Crystal record: Sr6Sb3O2 (I4/mmm)

The starting structure is a calculated one from the Alexandria database (agm003347436).

Method
The geometry is from r2SCAN (our DFT code, 500 eV cutoff) under symmetry constraints. Single-point runs followed with the hybrid HSE06 (our DFT code). Values from PBEsol (our DFT code) and the machine-learned potential MACE-MPA-0 follow a separate relaxation.

Computing times, on virtual CPUs of a shared AMD EPYC server
Method | k-points | One run
r2SCAN (our DFT code) | 7×7×7 | 2.6 min on 1 CPU
r2SCAN (VASP) | 7×7×7 | not given
PBEsol (our DFT code) | 7×7×7 | 77 s on 1 CPU
r2SCAN (our DFT code, second run) | 7×7×7 | 89 s on 1 CPU
HSE06 (our DFT code) | 7×7×7 | 62 s on 16 CPUs
HISS (our DFT code) | 7×7×7 | 48 s on 16 CPUs
MACE-MPA-0 | n/a | under 1 s on 1 CPU
One run is the wall time to compute the 11-atom cell from scratch, at fixed geometry with those k-points, plus any analysis of its bands, orbitals and charges, which differs between methods.

HSE06 tends to make a metal's bands too wide and its moments too large, so a GGA is often nearer to measurement. The density of states is a broadened average over interpolated bands, and can be 20% or more from the value at the Fermi level itself.

Structure
The crystal is tetragonal, I4/mmm (No. 139), with a = 4.999 Å, c = 26.609 Å. Its sites are O 4e (0, 0, 0.3969); Sr 4e (0, 0, 0.3059), 8g (0, 1/2, 0.0852); Sb 2a (0, 0, 0), 4e (0, 0, 0.1766).

Properties
Property | r2SCAN | HSE06 | PBEsol | MACE-MPA-0
Formation energy (eV/atom) | −1.851 | n/a | −1.663 | −1.706
Volume per atom (Å³) | 30.23 | n/a | 29.20 | 30.77
Bulk modulus (GPa) | n/a | n/a | 43 | 36
Density of states within 0.4 eV of E_F (states/eV per atom) | 0.58 | 0.50 | 0.55 | n/a
Shear modulus (GPa) | n/a | n/a | 21 | 24
Debye temperature from elasticity (K) | n/a | n/a | 227 | 244
Highest phonon at Γ (cm⁻¹) | n/a | n/a | 330 | 349

It has no band gap in r2SCAN, and the states at the Fermi level are mainly Sb p. It has none in HSE06 or HISS either.

Stability
At 0 K, PBEsol finds no imaginary vibration at the zone centre.